Relaxed structures: Sc6P2As3Sb

In Sc6P2As3Sb, a fraction x of the Sc atoms was replaced by Y. Every composition used one cell of 12 atoms with 6 of these sites, and the atoms and the lattice relaxed.

Sc6P2As3Sb (C2/m), relaxed in PBEsol:
{"group": "C2/m", "cell": {"a": 16.69, "b": 3.823, "c": 7.706, "beta": 102.9}, "sites": [["As", "2c", 0, 0, 0.5], ["As", "4i", 0.1634, 0.5, 0.8322], ["P", "4i", 0.1683, 0.5, 0.336], ["Sb", "2a", 0, 0, 0], ["Sc", "4i", 0.0047, 0.5, 0.2678], ["Sc", "4i", 0.1698, 0, 0.5794], ["Sc", "4i", 0.1744, 0, 0.0953]]}

Sc6P2As3Sb (C2/m), relaxed in HSE06:
{"group": "C2/m", "cell": {"a": 16.882, "b": 3.868, "c": 7.781, "beta": 103.05}, "sites": [["As", "2c", 0, 0, 0.5], ["As", "4i", 0.1643, 0.5, 0.8317], ["P", "4i", 0.1682, 0.5, 0.3362], ["Sb", "2a", 0, 0, 0], ["Sc", "4i", 0.0039, 0.5, 0.2667], ["Sc", "4i", 0.1702, 0, 0.5797], ["Sc", "4i", 0.1739, 0, 0.0942]]}

Sc6P2As3Sb (C2/m), relaxed in HISS+SOC:
{"group": "C2/m", "cell": {"a": 16.879, "b": 3.868, "c": 7.776, "beta": 103.07}, "sites": [["As", "2c", 0, 0, 0.5], ["As", "4i", 0.1646, 0.5, 0.8316], ["P", "4i", 0.1681, 0.5, 0.3362], ["Sb", "2a", 0, 0, 0], ["Sc", "4i", 0.0035, 0.5, 0.2663], ["Sc", "4i", 0.1702, 0, 0.5799], ["Sc", "4i", 0.1737, 0, 0.0938]]}

Y2Sc4P2As3Sb (Cm), relaxed in PBEsol:
{"group": "Cm", "cell": {"a": 17.046, "b": 3.911, "c": 7.88, "beta": 102.93}, "sites": [["As", "2a", 0.0005, 0, 0.5097], ["As", "2a", 0.1594, 0.5, 0.8298], ["As", "2a", 0.333, 0, 0.1776], ["P", "2a", 0.1721, 0.5, 0.3394], ["P", "2a", 0.3308, 0, 0.6538], ["Sb", "2a", 0.0047, 0, 0.9886], ["Sc", "2a", 0.17, 0, 0.5798], ["Sc", "2a", 0.1747, 0, 0.0981], ["Sc", "2a", 0.3308, 0.5, 0.4216], ["Sc", "2a", 0.4935, 0, 0.7297], ["Y", "2a", 0.0047, 0.5, 0.2654], ["Y", "2a", 0.326, 0.5, 0.9063]]}

Y2Sc4P2As3Sb (Cm), relaxed in HSE06:
{"group": "Cm", "cell": {"a": 17.244, "b": 3.958, "c": 7.958, "beta": 103.08}, "sites": [["As", "2a", 0.0004, 0, 0.5097], ["As", "2a", 0.1604, 0.5, 0.8289], ["As", "2a", 0.3321, 0, 0.1775], ["P", "2a", 0.1718, 0.5, 0.3393], ["P", "2a", 0.3309, 0, 0.6538], ["Sb", "2a", 0.0044, 0, 0.9895], ["Sc", "2a", 0.1704, 0, 0.5802], ["Sc", "2a", 0.174, 0, 0.0964], ["Sc", "2a", 0.33, 0.5, 0.4213], ["Sc", "2a", 0.495, 0, 0.7315], ["Y", "2a", 0.0041, 0.5, 0.2652], ["Y", "2a", 0.3264, 0.5, 0.9067]]}

Y3Sc3P2As3Sb (Cm), relaxed in HSE06:
{"group": "Cm", "cell": {"a": 17.412, "b": 4.004, "c": 8.042, "beta": 103.15}, "sites": [["As", "2a", 0.0046, 0, 0.512], ["As", "2a", 0.1605, 0.5, 0.8288], ["As", "2a", 0.3311, 0, 0.1664], ["P", "2a", 0.1678, 0.5, 0.3367], ["P", "2a", 0.3312, 0, 0.6646], ["Sb", "2a", 0.004, 0, 0.9895], ["Sc", "2a", 0.1703, 0, 0.5807], ["Sc", "2a", 0.1727, 0, 0.0941], ["Sc", "2a", 0.4974, 0, 0.7342], ["Y", "2a", 0.0034, 0.5, 0.2639], ["Y", "2a", 0.3259, 0.5, 0.907], ["Y", "2a", 0.3311, 0.5, 0.4219]]}

Y3Sc3P2As3Sb (Cm), relaxed in HISS+SOC:
{"group": "Cm", "cell": {"a": 17.417, "b": 4.006, "c": 8.044, "beta": 103.18}, "sites": [["As", "2a", 0.0045, 0, 0.5118], ["As", "2a", 0.1608, 0.5, 0.8286], ["As", "2a", 0.3309, 0, 0.1664], ["P", "2a", 0.1676, 0.5, 0.3368], ["P", "2a", 0.3311, 0, 0.6646], ["Sb", "2a", 0.004, 0, 0.9897], ["Sc", "2a", 0.1703, 0, 0.5809], ["Sc", "2a", 0.1725, 0, 0.0936], ["Sc", "2a", 0.4981, 0, 0.7348], ["Y", "2a", 0.0032, 0.5, 0.2638], ["Y", "2a", 0.326, 0.5, 0.9072], ["Y", "2a", 0.3309, 0.5, 0.4219]]}

Y5ScP2As3Sb (Cm), relaxed in PBEsol:
{"group": "Cm", "cell": {"a": 17.588, "b": 4.032, "c": 8.112, "beta": 103.12}, "sites": [["As", "2a", 0.0042, 0, 0.503], ["As", "2a", 0.1634, 0.5, 0.8207], ["As", "2a", 0.3357, 0, 0.168], ["P", "2a", 0.1687, 0.5, 0.3456], ["P", "2a", 0.3281, 0, 0.6619], ["Sb", "2a", 0.4995, 0.5, 0.0003], ["Sc", "2a", 0.1701, 0, 0.5795], ["Y", "2a", 0.005, 0.5, 0.2671], ["Y", "2a", 0.1725, 0, 0.0929], ["Y", "2a", 0.3258, 0.5, 0.9054], ["Y", "2a", 0.3313, 0.5, 0.4208], ["Y", "2a", 0.4958, 0, 0.7349]]}

Y5ScP2As3Sb (Cm), relaxed in HSE06:
{"group": "Cm", "cell": {"a": 17.793, "b": 4.081, "c": 8.197, "beta": 103.17}, "sites": [["As", "2a", 0.1651, 0.5, 0.8317], ["As", "2a", 0.3358, 0, 0.1795], ["As", "2a", 0.496, 0.5, 0.4973], ["P", "2a", 0.1719, 0.5, 0.3383], ["P", "2a", 0.3315, 0, 0.6543], ["Sb", "2a", 0.0004, 0, 0.9998], ["Sc", "2a", 0.3295, 0.5, 0.42], ["Y", "2a", 0.0032, 0.5, 0.2643], ["Y", "2a", 0.1693, 0, 0.5794], ["Y", "2a", 0.1738, 0, 0.0941], ["Y", "2a", 0.3278, 0.5, 0.9078], ["Y", "2a", 0.4955, 0, 0.7336]]}

Y6P2As3Sb (C2/m), relaxed in PBEsol:
{"group": "C2/m", "cell": {"a": 17.747, "b": 4.066, "c": 8.175, "beta": 103.08}, "sites": [["As", "2c", 0, 0, 0.5], ["As", "4i", 0.1645, 0.5, 0.8319], ["P", "4i", 0.168, 0.5, 0.3357], ["Sb", "2a", 0, 0, 0], ["Y", "4i", 0.0033, 0.5, 0.2645], ["Y", "4i", 0.1692, 0, 0.5799], ["Y", "4i", 0.1727, 0, 0.0925]]}

Y6P2As3Sb (C2/m), relaxed in HSE06:
{"group": "C2/m", "cell": {"a": 17.956, "b": 4.117, "c": 8.263, "beta": 103.14}, "sites": [["As", "2c", 0, 0, 0.5], ["As", "4i", 0.1651, 0.5, 0.8316], ["P", "4i", 0.1679, 0.5, 0.3359], ["Sb", "2a", 0, 0, 0], ["Y", "4i", 0.0028, 0.5, 0.2638], ["Y", "4i", 0.1694, 0, 0.5801], ["Y", "4i", 0.1724, 0, 0.0919]]}
